Zr6Mo3W (Amm2)

Zr6Mo3W was modelled from Ta3W2 (I4/mmm) by replacing Ta by Zr, then replacing 75% of the W by Mo in an ordered pattern.

r2SCAN: meta-GGA DFT (our DFT code), gave the structure
HSE06: hybrid DFT (our DFT code), at the r2SCAN geometry
PBEsol: plane-wave DFT (our DFT code), relaxed for itself

Computing times, on virtual CPUs of a shared Intel Xeon server
Method | k-points | One run
r2SCAN (our DFT code) | 9×9×9 | 3.9 min on 2 CPUs
r2SCAN (VASP) | 9×9×9 | not given
PBEsol (our DFT code) | 9×9×9 | 5 min on 1 CPU
HSE06 (our DFT code) | 9×9×9 | 2.2 min on 16 CPUs
One run is the wall time to compute the 10-atom cell from scratch, at fixed geometry with those k-points, plus any analysis of its bands, orbitals and charges, which differs between methods.

HSE06 tends to make a metal's bands too wide and its moments too large, so a GGA is often nearer to measurement. The density of states is a broadened average over interpolated bands, and can be 20% or more from the value at the Fermi level itself.

The crystal is orthorhombic (Amm2). Its primitive cell in JSON:
{"lattice_angstrom": [[0.0, 3.3952, 3.3952], [0.0, 3.3946, -3.3946], [-8.5559, 1.6976, 1.6976]], "species": ["Zr", "Zr", "Zr", "Zr", "Zr", "Zr", "Mo", "Mo", "Mo", "W"], "fractional": [[0.9996, 0.0, 0.0007], [0.5001, 0.5, 0.9999], [0.1863, 0.0, 0.6273], [0.6875, 0.5, 0.625], [0.314, 0.5, 0.372], [0.8134, 0.0, 0.3733], [0.4026, 0.0, 0.1949], [0.8958, 0.5, 0.2085], [0.1022, 0.5, 0.7957], [0.5986, 0.0, 0.8028]]}

At 0 K, the machine-learned potential PET-MAD-S 1.6 finds no imaginary vibration in a supercell of 40 atoms. In r2SCAN it is unstable against its elements.

Property | r2SCAN | HSE06 | PBEsol
Formation energy (eV/atom) | 0.104 | n/a | 0.072
Volume per atom (Å³) | 19.72 | n/a | 18.94
Density of states within 0.4 eV of E_F (states/eV per atom) | 1.33 | 1.07 | 1.42

It has no band gap in r2SCAN, and the states at the Fermi level are mainly Zr d and Mo d. It has none in HSE06 either. The force field EAM has no result, as it relaxes the crystal to another structure.